Relaxed structures: In9SnBi2

One point defect at a time was put into In9SnBi2: Sn-on-In antisite (site 3 of 4); In vacancy (site 4 of 4). The perfect cell has 24 atoms. Its lattice was held, and the atoms relaxed.

In9SnBi2 (P4/mmm), relaxed in PBEsol:
{"group": "P4/mmm", "cell": {"a": 4.72, "c": 14.496}, "sites": [["Bi", "2h", 0.5, 0.5, 0.3306], ["In", "1a", 0, 0, 0], ["In", "2e", 0, 0.5, 0.5], ["In", "2g", 0, 0, 0.3312], ["In", "4i", 0, 0.5, 0.1635], ["Sn", "1c", 0.5, 0.5, 0]]}

A neutral Sn-on-In antisite (site 3 of 4) in In9SnBi2 (P4/mmm), 24-atom cell, relaxed in PBEsol:
{"group": "I4mm", "cell": {"a": 6.675, "c": 28.993}, "sites": [["Bi", "4b", 0, 0.5, 0.1648], ["Bi", "4b", 0, 0.5, 0.3334], ["In", "2a", 0, 0, 0.0004], ["In", "2a", 0, 0, 0.3368], ["In", "2a", 0, 0, 0.4995], ["In", "2a", 0, 0, 0.6671], ["In", "2a", 0, 0, 0.8345], ["In", "8c", 0.2484, 0.2484, 0.9182], ["In", "8c", 0.2487, 0.2487, 0.582], ["In", "8c", 0.2489, 0.2489, 0.2497], ["Sn", "2a", 0, 0, 0.1654], ["Sn", "4b", 0, 0.5, 0]]}

A neutral Sn-on-In antisite (site 3 of 4) in In9SnBi2 (P4/mmm), 24-atom cell, relaxed in r2SCAN (doubtful: the cells may differ in a second way, such as a distortion that only some of them made, so their differences needn't come from the stated change):
{"group": "I4mm", "cell": {"a": 6.717, "c": 29.614}, "sites": [["Bi", "4b", 0, 0.5, 0.154], ["Bi", "4b", 0, 0.5, 0.3236], ["In", "2a", 0, 0, 0.0051], ["In", "2a", 0, 0, 0.3452], ["In", "2a", 0, 0, 0.5072], ["In", "2a", 0, 0, 0.6719], ["In", "2a", 0, 0, 0.8467], ["In", "8c", 0.2437, 0.2437, 0.7501], ["In", "8c", 0.2487, 0.2487, 0.0795], ["In", "8c", 0.2493, 0.2493, 0.4203], ["Sn", "2a", 0, 0, 0.1833], ["Sn", "4b", 0, 0.5, 0.4928]]}

A neutral In vacancy (site 4 of 4) in In9SnBi2 (P4/mmm), 24-atom cell, relaxed in PBEsol:
23
Lattice="-4.7197 4.7197 0 -4.7197 -4.7197 0 4.7197 0 14.4963" pbc="T T T"
Sn -2.37 -2.36 0.037
Sn -2.35 2.36 0.037
In -4.72 -4.587 0.147
In -4.72 -0.132 0.147
In -4.72 2.36 2.341
In -7.079 0 2.352
In -2.36 0 2.352
Bi -2.508 -2.36 4.596
Bi -2.212 2.36 4.596
In 0 -0.07 4.798
In -4.72 0.07 4.798
In -4.72 -2.36 7.24
In -7.079 0 7.215
In -2.36 0 7.215
In -4.72 2.36 7.164
Bi -2.287 -2.36 9.631
Bi -2.433 2.36 9.631
In -4.72 -0.08 9.763
In 0 0.08 9.763
In 0 -2.36 12.125
In -2.36 0 12.198
In 2.36 0 12.198
In 0 2.36 12.267
